Relaxed structures: Al4N3P

In strained Al4N3P, one N atom in 12 (site 1 of 3) was replaced by C, O or Si. All runs used one cell of 32 atoms, in which the atoms and the lattice normal to the strained plane relaxed.

C substituting for N (site 1 of 3) in Al4N3P (Pm), under +1.5% of biaxial strain in the (001) plane (on the ordered crystal's own axes), 1 in 12, spin-polarized, relaxed in PBE (VASP):
32
Lattice="-5.362 0 -5.7966 5.452 0 -5.7753 -5.407 -6.698 -0.0106" pbc="T T T"
P -3.384 -3.36 -10.662
Al -0.315 -0.007 -10.61
N -0.587 -1.673 -9.565
Al -2.453 -5.023 -9.381
Al -2.458 -1.708 -9.39
Al -5.273 -5.023 -7.722
N -3.292 -5.023 -7.689
N -3.255 -1.676 -7.7
Al 0.149 -1.685 -7.716
N 2.152 -1.673 -7.689
Al -2.513 -6.688 -6.995
Al -2.513 -3.359 -6.995
Al -2.511 -0.005 -6.973
N -5.979 -3.327 -6.867
N -0.572 -0.022 -6.857
N -0.577 -3.337 -6.818
P -8.836 -6.687 -4.887
P -3.347 -3.317 -4.88
P 2.06 -0.032 -4.869
Al -5.702 -6.694 -4.842
Al -5.702 -3.353 -4.842
Al -0.36 -3.342 -4.824
C -5.996 -5.023 -3.801
N -0.659 -5.023 -3.777
N -0.632 -1.676 -3.779
Al -2.541 -5.023 -3.602
Al -2.503 -1.641 -3.604
Al -5.292 -5.023 -1.943
N -3.268 -5.023 -1.885
Al 0.104 -1.664 -1.93
Al -2.556 -3.344 -1.187
N -0.622 -0.012 -1.032

O substituting for N (site 1 of 3) in Al4N3P (Pm), under +1.5% of biaxial strain in the (001) plane (on the ordered crystal's own axes), 1 in 12, relaxed in PBE (VASP):
32
Lattice="-5.3623 0 -5.7804 5.4518 0 -5.7588 -5.407 -6.698 -0.0108" pbc="T T T"
Al -5.647 -6.68 -10.576
P -3.276 -3.356 -10.613
N -0.589 -1.641 -9.545
Al -2.474 -5.023 -9.363
Al -2.484 -1.654 -9.387
Al -5.254 -5.023 -7.709
N -3.261 -5.023 -7.668
N -3.264 -1.673 -7.675
Al 0.157 -1.678 -7.711
N 2.143 -1.676 -7.665
Al -2.529 -0.004 -6.975
N -5.988 -3.338 -6.862
Al -2.536 -3.345 -6.949
N -0.581 -0.011 -6.852
Al 2.871 -0.004 -6.939
N -0.575 -3.353 -6.817
P -8.727 -6.691 -4.854
Al -5.743 -3.249 -4.873
Al -0.336 -0.1 -4.862
P -3.407 -6.686 -4.841
P -3.407 -3.361 -4.841
Al -0.284 -3.367 -4.796
N -0.633 -5.023 -3.77
N -0.634 -1.708 -3.775
O -6.049 -5.023 -3.685
Al -2.529 -5.023 -3.621
Al -2.529 -1.695 -3.618
N -3.313 -5.023 -1.907
Al 0.112 -1.671 -1.941
Al -5.281 -5.023 -1.847
Al -2.574 -3.345 -1.205
N -6.026 -6.694 -1.059

Si substituting for N (site 1 of 3) in Al4N3P (Pm), under +1.5% of biaxial strain in the (001) plane (on the ordered crystal's own axes), 1 in 12, spin-polarized, relaxed in PBE (VASP):
32
Lattice="-5.3726 0 -5.9349 5.4415 0 -5.8933 -5.407 -6.698 -0.0208" pbc="T T T"
P -3.426 -3.307 -10.933
Al -5.773 -6.672 -10.822
N -0.607 -1.615 -9.779
Al -2.779 -5.023 -9.594
Al -2.484 -1.719 -9.611
Al -5.351 -5.023 -7.87
N -3.257 -1.682 -7.896
Al 0.151 -1.73 -7.942
N 2.15 -1.667 -7.875
N -3.4 -5.023 -7.824
Al -2.527 -6.67 -7.156
Al -2.527 -3.377 -7.156
N -5.984 -3.234 -7.096
N -0.577 -0.115 -7.076
Al -2.502 -0.043 -7.113
N -0.583 -3.339 -6.904
Al -5.643 -3.044 -5.162
Al -0.236 -0.305 -5.142
P -3.312 -3.321 -4.995
P -3.461 -0.042 -5.019
P 2.095 -0.028 -4.975
Al -0.4 -3.375 -4.887
Si -5.872 -5.023 -3.935
N -0.642 -1.734 -3.865
N -0.701 -5.023 -3.818
Al -2.519 -1.63 -3.697
Al -2.613 -5.023 -3.647
Al 0.117 -1.619 -2.028
N -3.172 -5.023 -1.851
Al -5.177 -5.023 -1.684
Al -2.536 -3.306 -1.199
N -0.617 -0.01 -0.99
